Relaxed structures from a DFT study of Br on O's site in Al2O3 (R-3c)

They can include metastable forms, forms that only their symmetry keeps from distorting, and reference structures, such as a clean host or a free molecule. Many lattices were held, and may come from another functional.

A supercell with the defect (32 Al, 1 Br and 47 O atoms, charge +1), relaxed in r2SCAN:
80
Lattice="-4.7539 -8.2341 0 -9.5079 0 0 -4.7539 -2.7447 -8.6536" pbc="T T T"
Al -14.221 -8.195 -8.433
Al -9.513 -8.208 -8.423
Al -11.881 -4.096 -8.409
Al -7.16 -4.113 -8.445
O -15.881 -8.196 -7.659
O -13.34 -9.579 -7.577
O -8.573 -9.565 -7.622
O -11.154 -8.338 -7.573
O -13.52 -6.72 -7.558
O -8.784 -6.722 -7.581
O -6.202 -5.434 -7.577
O -13.553 -4.197 -7.589
O -8.785 -4.221 -7.576
O -11.103 -2.56 -7.627
O -6.474 -2.618 -7.613
O -10.973 -5.462 -7.547
Al -4.881 -2.694 -6.882
Al -11.875 -6.859 -6.724
Al -7.134 -6.743 -6.744
Al -9.474 -2.74 -6.743
Al -16.423 -9.307 -6.432
Al -9.502 -5.502 -6.259
Al -11.911 -9.586 -6.247
Al -14.243 -5.47 -6.23
O -14.922 -9.677 -5.452
O -7.837 -8.076 -5.452
O -10.255 -9.725 -5.429
O -12.612 -8.132 -5.398
O -10.419 -6.876 -5.403
O -15.173 -6.848 -5.413
O -12.59 -5.65 -5.365
O -7.857 -5.593 -5.419
O -10.169 -4.048 -5.364
O -5.502 -4 -5.387
Br -12.626 -2.745 -5.408
O -8.044 -2.745 -5.408
Al -9.488 -8.254 -4.587
Al -14.255 -8.222 -4.558
Al -7.157 -4.137 -4.569
Al -11.67 -4.416 -4.385
Al -11.889 -6.979 -4.072
Al -7.122 -6.864 -4.092
Al -9.475 -2.748 -4.073
Al -4.882 -2.795 -3.935
O -6.219 -8.26 -3.269
O -8.765 -7.001 -3.258
O -10.956 -8.289 -3.24
O -13.538 -6.998 -3.235
O -11.129 -5.525 -3.156
O -6.401 -5.382 -3.243
O -3.818 -4.157 -3.195
O -8.587 -4.144 -3.24
O -11.103 -2.926 -3.189
O -6.473 -2.868 -3.203
O -8.786 -1.266 -3.24
O -4.045 -1.29 -3.227
Al -9.467 -5.527 -2.384
Al -4.759 -5.514 -2.394
Al -7.16 -1.376 -2.371
Al -2.373 -1.393 -2.407
Al -14.282 -8.242 -1.93
Al -9.509 -8.25 -1.925
Al -7.142 -4.118 -1.907
Al -11.885 -4.113 -1.843
O -12.623 -8.351 -1.092
O -7.865 -8.35 -1.098
O -10.212 -6.756 -1.083
O -5.492 -6.757 -1.09
O -12.812 -5.489 -1.081
O -8.043 -5.489 -1.081
O -10.211 -4.224 -1.08
O -5.491 -4.224 -1.074
O -7.866 -2.631 -1.065
O -3.116 -2.63 -1.071
O -10.44 -1.368 -1.087
O -5.686 -1.377 -1.075
Al -11.885 -6.866 -0.32
Al -7.142 -6.86 -0.256
Al -9.509 -2.729 -0.238
Al -4.773 -2.736 -0.232

A supercell with the defect (64 Al, 1 Br and 95 O atoms, charge +1), relaxed in r2SCAN:
160
Lattice="9.5079 -5.4894 -4.3268 0 10.9788 -4.3268 9.5079 5.4894 4.3268" pbc="T T T"
O 10.216 4.032 -7.591
Al 9.38 5.543 -6.886
Al 12.116 7.152 -6.437
Al 9.507 2.757 -6.233
Al 7.089 6.882 -6.241
O 13.613 6.791 -5.454
O 11.176 8.385 -5.452
O 8.589 1.379 -5.404
O 11.176 2.594 -5.364
O 8.754 4.233 -5.385
O 6.199 5.489 -5.408
Br 11.144 5.489 -5.408
O 8.755 6.745 -5.431
O 4.02 6.754 -5.399
O 6.393 8.355 -5.404
O 8.589 9.6 -5.412
Al 9.494 0.002 -4.57
Al 7.089 4.097 -4.576
Al 4.747 8.243 -4.567
Al 9.507 8.222 -4.584
Al 14.287 8.247 -4.556
Al 12.116 3.826 -4.379
Al 9.5 -2.72 -4.113
Al 11.868 1.276 -4.083
Al 7.131 1.371 -4.085
Al 4.745 5.494 -4.088
Al 14.314 5.486 -4.072
Al 2.385 9.632 -4.099
Al 7.14 9.603 -4.089
Al 11.892 9.6 -4.086
Al 16.623 9.589 -4.111
Al 9.38 5.436 -3.93
O 10.446 -4.075 -3.306
O 10.232 -1.247 -3.255
O 5.485 1.26 -3.252
O 5.664 4.111 -3.26
O 8.052 8.221 -3.251
O 12.801 8.202 -3.263
O 10.242 9.476 -3.26
O 17.295 11.094 -3.283
O 3.17 11.163 -3.303
O 7.857 -2.858 -3.248
O 5.485 -1.26 -3.237
O 8.048 0 -3.245
O 12.832 0 -3.245
O 10.232 1.246 -3.235
O 7.857 2.858 -3.242
O 10.446 4.075 -3.183
O 15.2 4.103 -3.228
O 12.678 5.305 -3.186
O 3.102 5.389 -3.25
O 7.787 5.374 -3.207
O 10.216 6.946 -3.226
O 0.734 6.991 -3.23
O 5.475 6.977 -3.241
O 15.001 6.974 -3.246
O 17.56 8.246 -3.239
O 3.293 8.266 -3.227
O 5.494 9.494 -3.244
O 14.983 9.491 -3.249
O 7.867 11.086 -3.245
O 12.609 11.079 -3.24
O 10.431 12.342 -3.233
O 15.172 12.357 -3.23
O 12.645 2.718 -3.144
Al 7.131 -1.371 -2.405
Al 11.868 -1.277 -2.406
Al 4.751 2.746 -2.431
Al 9.5 2.719 -2.377
Al 14.309 2.718 -2.352
Al 11.893 6.836 -2.391
Al 2.384 6.867 -2.404
Al 7.115 6.879 -2.379
Al 16.648 6.865 -2.401
Al 4.806 10.981 -2.418
Al 9.516 10.966 -2.404
Al 14.253 10.974 -2.402
Al 4.763 0.003 -1.927
Al 9.494 -0.002 -1.92
Al 14.28 -0.007 -1.92
Al 2.389 4.126 -1.944
Al 7.12 4.112 -1.911
Al 16.647 4.123 -1.925
Al 4.779 8.221 -1.934
Al 9.51 8.229 -1.923
Al 14.255 8.225 -1.923
Al 7.152 12.357 -1.923
Al 11.88 12.354 -1.911
Al 11.879 4.103 -1.829
O 3.834 -1.364 -1.08
O 13.346 -1.375 -1.087
O 6.408 -0.11 -1.081
O 11.157 -0.094 -1.086
O 15.913 -0.115 -1.089
O 4.033 1.504 -1.113
O 8.781 1.478 -1.077
O 6.221 2.74 -1.091
O 15.729 2.749 -1.072
O 1.457 2.761 -1.12
O 4.05 4.028 -1.116
O 8.776 4.003 -1.076
O 13.541 3.986 -1.05
O 18.289 4.011 -1.086
O 1.649 5.583 -1.077
O 6.405 5.604 -1.074
O 11.156 5.599 -1.067
O 15.916 5.599 -1.082
O 3.838 6.864 -1.076
O 8.591 6.856 -1.081
O 13.342 6.853 -1.083
O 6.417 8.119 -1.08
O 11.16 8.115 -1.09
O 15.901 8.113 -1.086
O 8.789 9.715 -1.089
O 13.528 9.714 -1.091
O 6.235 10.979 -1.081
O 10.965 10.979 -1.081
O 8.789 12.242 -1.074
O 6.417 13.839 -1.083
O 11.16 13.842 -1.073
O 13.558 1.462 -1.047
O 10.965 2.728 -1.043
O 4.105 9.677 -1.036
Al 2.371 1.386 -0.334
Al 16.628 1.377 -0.252
Al 11.879 9.603 -0.252
Al 7.139 1.366 -0.238
Al 11.897 1.363 -0.219
Al 4.772 5.496 -0.243
Al 9.503 5.486 -0.231
Al 14.27 5.487 -0.236
Al 7.152 9.6 -0.24
Al 9.51 13.728 -0.24
Al 4.801 2.771 0.189
Al 7.141 6.86 0.249
Al 11.886 6.863 0.243
Al 9.516 10.991 0.241
Al 9.516 2.738 0.258
Al 14.258 2.743 0.268
O 3.137 2.772 0.981
O 5.692 1.386 1.065
O 7.87 2.632 1.086
O 12.612 2.628 1.098
O 5.501 4.232 1.071
O 10.238 4.228 1.084
O 8.059 5.489 1.082
O 12.807 5.489 1.082
O 5.501 6.746 1.092
O 10.238 6.751 1.079
O 7.87 8.346 1.078
O 12.612 8.351 1.066
O 10.431 9.615 1.07
O 7.867 10.871 1.082
Al 7.141 4.118 1.915
Al 11.886 4.116 1.921
Al 9.516 8.241 1.906
Al 9.503 5.493 2.395
O 8.591 4.123 3.245
O 11.156 5.38 3.231
O 8.776 6.975 3.24

A supercell with the defect (32 Al, 1 Br and 47 O atoms, charge +1), relaxed in HSE06:
80
Lattice="-4.7509 -8.2288 0 -9.5018 0 0 -4.7509 -2.7429 -8.6486" pbc="T T T"
Al -14.205 -8.191 -8.427
Al -9.5 -8.204 -8.416
Al -11.867 -4.094 -8.402
Al -7.15 -4.111 -8.44
O -15.865 -8.191 -7.655
O -13.325 -9.573 -7.573
O -8.56 -9.56 -7.617
O -11.141 -8.334 -7.568
O -13.505 -6.716 -7.553
O -8.773 -6.718 -7.576
O -6.191 -5.43 -7.573
O -13.537 -4.195 -7.584
O -8.773 -4.219 -7.572
O -11.091 -2.559 -7.621
O -6.464 -2.618 -7.609
O -10.96 -5.46 -7.543
Al -4.872 -2.692 -6.88
Al -11.861 -6.856 -6.721
Al -7.123 -6.738 -6.741
Al -9.462 -2.739 -6.74
Al -16.405 -9.3 -6.428
Al -9.489 -5.499 -6.254
Al -11.897 -9.581 -6.242
Al -14.226 -5.466 -6.224
O -14.907 -9.672 -5.449
O -10.241 -9.721 -5.427
O -12.597 -8.128 -5.394
O -7.825 -8.071 -5.448
O -10.406 -6.873 -5.399
O -15.157 -6.845 -5.41
O -12.575 -5.648 -5.362
O -7.845 -5.591 -5.416
O -10.156 -4.047 -5.361
O -5.491 -3.998 -5.383
Br -12.612 -2.744 -5.405
O -8.033 -2.744 -5.405
Al -9.475 -8.251 -4.586
Al -14.24 -8.218 -4.556
Al -7.146 -4.136 -4.568
Al -11.654 -4.417 -4.383
Al -11.874 -6.978 -4.069
Al -7.111 -6.861 -4.089
Al -9.462 -2.748 -4.069
Al -4.872 -2.795 -3.93
O -6.209 -8.256 -3.267
O -8.753 -6.999 -3.256
O -10.942 -8.286 -3.237
O -13.523 -6.996 -3.233
O -11.115 -5.524 -3.153
O -6.391 -5.38 -3.241
O -3.809 -4.156 -3.193
O -8.574 -4.143 -3.237
O -11.09 -2.926 -3.188
O -6.463 -2.868 -3.201
O -8.774 -1.266 -3.238
O -4.036 -1.291 -3.226
Al -9.454 -5.526 -2.383
Al -4.75 -5.512 -2.393
Al -7.15 -1.376 -2.369
Al -2.365 -1.393 -2.408
Al -14.267 -8.238 -1.928
Al -9.497 -8.246 -1.923
Al -7.131 -4.117 -1.905
Al -11.871 -4.111 -1.84
O -12.609 -8.347 -1.091
O -7.853 -8.346 -1.097
O -10.199 -6.753 -1.083
O -5.482 -6.753 -1.089
O -12.797 -5.487 -1.08
O -8.032 -5.487 -1.08
O -10.198 -4.223 -1.079
O -5.481 -4.223 -1.072
O -7.854 -2.63 -1.064
O -3.108 -2.629 -1.07
O -10.427 -1.368 -1.087
O -5.676 -1.377 -1.073
Al -11.871 -6.864 -0.322
Al -7.131 -6.857 -0.257
Al -9.497 -2.727 -0.238
Al -4.765 -2.735 -0.233

A supercell with the defect (32 Al, 1 Br and 47 O atoms, charge +1), relaxed in PBEsol:
80
Lattice="-4.7727 -8.2666 0 -9.5455 0 0 -4.7727 -2.7555 -8.6721" pbc="T T T"
Al -7.183 -4.131 -8.461
Al -14.27 -8.229 -8.448
Al -9.544 -8.244 -8.437
Al -11.922 -4.112 -8.421
O -15.941 -8.226 -7.682
O -13.385 -9.618 -7.593
O -8.595 -9.605 -7.635
O -11.192 -8.375 -7.588
O -13.568 -6.745 -7.574
O -8.814 -6.749 -7.597
O -11.008 -5.486 -7.563
O -6.217 -5.454 -7.593
O -13.599 -4.216 -7.604
O -8.814 -4.241 -7.592
O -11.142 -2.569 -7.642
O -6.497 -2.629 -7.628
Al -4.894 -2.707 -6.898
Al -7.156 -6.769 -6.762
Al -9.506 -2.753 -6.76
Al -11.916 -6.888 -6.741
Al -16.481 -9.342 -6.445
Al -11.951 -9.626 -6.257
Al -9.534 -5.525 -6.269
Al -14.292 -5.49 -6.24
O -14.975 -9.72 -5.462
O -7.861 -8.107 -5.463
O -10.287 -9.77 -5.439
O -12.655 -8.165 -5.41
O -15.229 -6.877 -5.426
O -10.457 -6.904 -5.412
O -12.633 -5.676 -5.377
O -7.881 -5.618 -5.429
O -10.204 -4.063 -5.376
O -5.515 -4.013 -5.4
Br -12.669 -2.757 -5.419
O -8.072 -2.757 -5.419
Al -14.306 -8.255 -4.57
Al -9.518 -8.29 -4.599
Al -7.179 -4.154 -4.582
Al -11.709 -4.438 -4.395
Al -11.929 -7.01 -4.077
Al -7.144 -6.891 -4.098
Al -9.507 -2.759 -4.079
Al -4.895 -2.806 -3.942
O -6.236 -8.294 -3.276
O -8.794 -7.032 -3.265
O -6.421 -5.402 -3.251
O -10.99 -8.325 -3.246
O -13.586 -7.028 -3.242
O -11.17 -5.551 -3.155
O -8.613 -4.161 -3.247
O -3.822 -4.174 -3.205
O -11.141 -2.941 -3.197
O -6.496 -2.882 -3.211
O -8.816 -1.269 -3.247
O -4.055 -1.294 -3.235
Al -9.497 -5.55 -2.391
Al -4.771 -5.536 -2.403
Al -7.183 -1.382 -2.378
Al -2.376 -1.401 -2.418
Al -14.333 -8.276 -1.931
Al -9.54 -8.284 -1.925
Al -7.164 -4.135 -1.908
Al -11.925 -4.131 -1.843
O -12.666 -8.387 -1.093
O -7.888 -8.386 -1.101
O -10.243 -6.783 -1.083
O -5.507 -6.783 -1.091
O -12.86 -5.512 -1.083
O -8.069 -5.512 -1.083
O -10.242 -4.244 -1.084
O -5.505 -4.244 -1.077
O -7.889 -2.641 -1.067
O -3.122 -2.64 -1.074
O -10.477 -1.375 -1.089
O -5.704 -1.383 -1.077
Al -11.925 -6.894 -0.325
Al -7.164 -6.889 -0.259
Al -9.54 -2.741 -0.242
Al -4.787 -2.748 -0.236
